Relaxed structures: PbSi3C3Sn

Biaxial strain was applied to PbSi3C3Sn in the (0001) plane. Positive strain is tensile. Indices refer to the conventional cell of the ordered crystal (P3m1). The atoms and the rest of the lattice relaxed, so that the only stress is the imposed one.

PbSi3C3Sn (P3m1), unstable to distortion according to a learned potential, relaxed in r2SCAN+rVV10 (VASP):
{"group": "P3m1", "cell": {"a": 3.121, "c": 14.302}, "sites": [["C", "1a", 0, 0, 0.5699], ["C", "1a", 0, 0, 0.9192], ["C", "1c", "2/3", "1/3", 0.7449], ["Pb", "1b", "1/3", "2/3", 0.3329], ["Si", "1a", 0, 0, 0.7029], ["Si", "1b", "1/3", "2/3", 0.5278], ["Si", "1c", "2/3", "1/3", 0.8785], ["Sn", "1a", 0, 0, 0.0759]]}

PbSi3C3Sn (P3m1), -1.6% biaxial strain in the (0001) plane, relaxed in r2SCAN+rVV10 (VASP):
{"group": "P3m1", "cell": {"a": 3.071, "c": 14.326}, "sites": [["C", "1a", 0, 0, 0.57], ["C", "1a", 0, 0, 0.9199], ["C", "1c", "2/3", "1/3", 0.7453], ["Pb", "1b", "1/3", "2/3", 0.3326], ["Si", "1a", 0, 0, 0.7026], ["Si", "1b", "1/3", "2/3", 0.5272], ["Si", "1c", "2/3", "1/3", 0.8784], ["Sn", "1a", 0, 0, 0.0759]]}

PbSi3C3Sn (P3m1), -1.6% biaxial strain in the (0001) plane, relaxed in rev-vdW-DF2 (VASP):
{"group": "P3m1", "cell": {"a": 3.087, "c": 14.34}, "sites": [["C", "1a", 0, 0, 0.5696], ["C", "1a", 0, 0, 0.9205], ["C", "1c", "2/3", "1/3", 0.7455], ["Pb", "1b", "1/3", "2/3", 0.3305], ["Si", "1a", 0, 0, 0.7027], ["Si", "1b", "1/3", "2/3", 0.5265], ["Si", "1c", "2/3", "1/3", 0.8791], ["Sn", "1a", 0, 0, 0.0776]]}

PbSi3C3Sn (P3m1), -0.8% biaxial strain in the (0001) plane, relaxed in r2SCAN+rVV10 (VASP):
{"group": "P3m1", "cell": {"a": 3.096, "c": 14.316}, "sites": [["C", "1a", 0, 0, 0.5699], ["C", "1a", 0, 0, 0.9195], ["C", "1c", "2/3", "1/3", 0.7451], ["Pb", "1b", "1/3", "2/3", 0.3328], ["Si", "1a", 0, 0, 0.7028], ["Si", "1b", "1/3", "2/3", 0.5275], ["Si", "1c", "2/3", "1/3", 0.8784], ["Sn", "1a", 0, 0, 0.0759]]}

PbSi3C3Sn (P3m1), -0.8% biaxial strain in the (0001) plane, relaxed in rev-vdW-DF2 (VASP):
{"group": "P3m1", "cell": {"a": 3.112, "c": 14.337}, "sites": [["C", "1a", 0, 0, 0.5696], ["C", "1a", 0, 0, 0.9201], ["C", "1c", "2/3", "1/3", 0.7453], ["Pb", "1b", "1/3", "2/3", 0.3309], ["Si", "1a", 0, 0, 0.7028], ["Si", "1b", "1/3", "2/3", 0.5269], ["Si", "1c", "2/3", "1/3", 0.8791], ["Sn", "1a", 0, 0, 0.0774]]}

PbSi3C3Sn (P3m1), +0.8% biaxial strain in the (0001) plane, relaxed in r2SCAN+rVV10 (VASP):
{"group": "P3m1", "cell": {"a": 3.146, "c": 14.288}, "sites": [["C", "1a", 0, 0, 0.5698], ["C", "1a", 0, 0, 0.919], ["C", "1c", "2/3", "1/3", 0.7448], ["Pb", "1b", "1/3", "2/3", 0.333], ["Si", "1a", 0, 0, 0.703], ["Si", "1b", "1/3", "2/3", 0.528], ["Si", "1c", "2/3", "1/3", 0.8785], ["Sn", "1a", 0, 0, 0.0759]]}

PbSi3C3Sn (P3m1), +0.8% biaxial strain in the (0001) plane, relaxed in rev-vdW-DF2 (VASP):
{"group": "P3m1", "cell": {"a": 3.162, "c": 14.302}, "sites": [["C", "1a", 0, 0, 0.5694], ["C", "1a", 0, 0, 0.9195], ["C", "1c", "2/3", "1/3", 0.7449], ["Pb", "1b", "1/3", "2/3", 0.3308], ["Si", "1a", 0, 0, 0.7031], ["Si", "1b", "1/3", "2/3", 0.5273], ["Si", "1c", "2/3", "1/3", 0.8792], ["Sn", "1a", 0, 0, 0.0776]]}

PbSi3C3Sn (P3m1), +1.6% biaxial strain in the (0001) plane, relaxed in r2SCAN+rVV10 (VASP):
{"group": "P3m1", "cell": {"a": 3.171, "c": 14.274}, "sites": [["C", "1a", 0, 0, 0.5698], ["C", "1a", 0, 0, 0.9187], ["C", "1c", "2/3", "1/3", 0.7446], ["Pb", "1b", "1/3", "2/3", 0.333], ["Si", "1a", 0, 0, 0.7031], ["Si", "1b", "1/3", "2/3", 0.5282], ["Si", "1c", "2/3", "1/3", 0.8785], ["Sn", "1a", 0, 0, 0.076]]}

PbSi3C3Sn (P3m1), +1.6% biaxial strain in the (0001) plane, relaxed in rev-vdW-DF2 (VASP):
{"group": "P3m1", "cell": {"a": 3.187, "c": 14.286}, "sites": [["C", "1a", 0, 0, 0.5694], ["C", "1a", 0, 0, 0.9193], ["C", "1c", "2/3", "1/3", 0.7448], ["Pb", "1b", "1/3", "2/3", 0.3308], ["Si", "1a", 0, 0, 0.7032], ["Si", "1b", "1/3", "2/3", 0.5276], ["Si", "1c", "2/3", "1/3", 0.8793], ["Sn", "1a", 0, 0, 0.0777]]}

PbSi3C3Sn (P3m1), +1.6% biaxial strain in the (0001) plane, other dimensions held, relaxed in r2SCAN+rVV10 (VASP):
{"group": "P3m1", "cell": {"a": 3.171, "c": 14.294}, "sites": [["C", "1a", 0, 0, 0.5699], ["C", "1a", 0, 0, 0.9185], ["C", "1c", "2/3", "1/3", 0.7446], ["Pb", "1b", "1/3", "2/3", 0.3335], ["Si", "1a", 0, 0, 0.7031], ["Si", "1b", "1/3", "2/3", 0.5284], ["Si", "1c", "2/3", "1/3", 0.8783], ["Sn", "1a", 0, 0, 0.0756]]}

PbSi3C3Sn (P3m1), +1.6% biaxial strain in the (0001) plane, other dimensions held, relaxed in rev-vdW-DF2 (VASP):
{"group": "P3m1", "cell": {"a": 3.187, "c": 14.323}, "sites": [["C", "1a", 0, 0, 0.5697], ["C", "1a", 0, 0, 0.9189], ["C", "1c", "2/3", "1/3", 0.7447], ["Pb", "1b", "1/3", "2/3", 0.3316], ["Si", "1a", 0, 0, 0.7033], ["Si", "1b", "1/3", "2/3", 0.5279], ["Si", "1c", "2/3", "1/3", 0.879], ["Sn", "1a", 0, 0, 0.077]]}
